Crystal record: CaSrICl3 (R3m)

CaSrICl3 was modelled from BaSrCl4 (R-3m) by replacing 25% of the Cl by I in an ordered pattern, then replacing Ba by Ca.

r2SCAN: meta-GGA DFT (our DFT code), gave the structure
HSE06: hybrid DFT (VASP), at the r2SCAN geometry
PBEsol: plane-wave DFT (our DFT code), relaxed for itself
revTPSS: meta-GGA DFT (VASP), relaxed for itself

Computing times, on virtual CPUs of a shared AMD EPYC server
Method | k-points | One run
r2SCAN (our DFT code) | 6×6×6 | 36 s on 1 CPU
PBEsol (our DFT code) | 6×6×6 | 19 s on 1 CPU
revTPSS (VASP) | 6×6×6 | not given
HSE06 (VASP) | 4×4×4 | not given
HSE06+BSE (VASP) | 5×5×5 | not given
One run is the wall time to compute the 6-atom cell from scratch, at fixed geometry with those k-points, plus any analysis of its bands, orbitals and charges, which differs between methods. The time of a method with +BSE in its name includes its semilocal bands and screening, but not the run whose gap it borrows.

Spin-orbit coupling is left out of the properties listed below, though the crystal holds I. The formation energy's elemental references include the I2 molecule.

The crystal is trigonal (R3m). Its primitive cell in fractional coordinates:
a, b, c = 4.641, 4.641, 10.526 Å; α, β, γ = 90°, 102.74°, 60°
I 0.7546 0.1227 0.632
Cl 0.2232 0.8884 0.3348
Cl 0.2849 0.3575 0.9274
Cl 0.7569 0.6216 0.1353
Sr 0.9614 0.5193 0.4422
Ca 0.019 0.9905 0.0284

Sr has 4 Cl at 2.89 to 3.12 and 3 I at 3.30 Å; Ca has 7 Cl at 2.87 to 3.12 Å.

Property | Method and value
Band gap (eV) | r2SCAN gives 4.92, HSE06 gives 5.43, PBEsol gives 4.41, revTPSS gives 4.64
Formation energy (eV/atom) | r2SCAN gives −2.559, PBEsol gives −2.313, revTPSS gives −2.307
Volume per atom (Å³) | r2SCAN gives 31.65, PBEsol gives 30.14, revTPSS gives 33.72
Mean static permittivity | r2SCAN gives 7.3, PBEsol gives 8.2
Bulk modulus (GPa) | PBEsol gives 20
Harmonic-mean hole mass (m_e) | r2SCAN gives 1.37, PBEsol gives 1.25, revTPSS gives 1.36

In r2SCAN the valence edge is mainly I p. The machine-learned potential PET-OMat-S has no result, as it relaxes the crystal to another structure. Excitons were added by the Bethe-Salpeter equation (HSE06+BSE, in VASP), on PBEsol bands moved rigidly to the gap of HSE06. In tests, such excitons' binding energies lay up to 35% above those of published calculations. The ions are held still. In a polar crystal their screening weakens the real binding, at times severalfold if it is well under 1 eV. The equation's k-mesh and limited bands can put its refractive index 5% off, or 10% near the absorption edge. HSE06's gap is often 1 to 3 eV too narrow in a wide-gap crystal, and about 1 eV in a thin film, which puts the excitons too low by as much, and an index up to 15% too high. In HSE06+BSE, the lowest direct exciton's binding energy is 0.68 eV and the mean refractive index at 589 nm is 1.96. The binding energy counts from the smallest direct gap, and that exciton is dark or weak.

At 0 K, r2SCAN finds no imaginary vibration at the zone centre.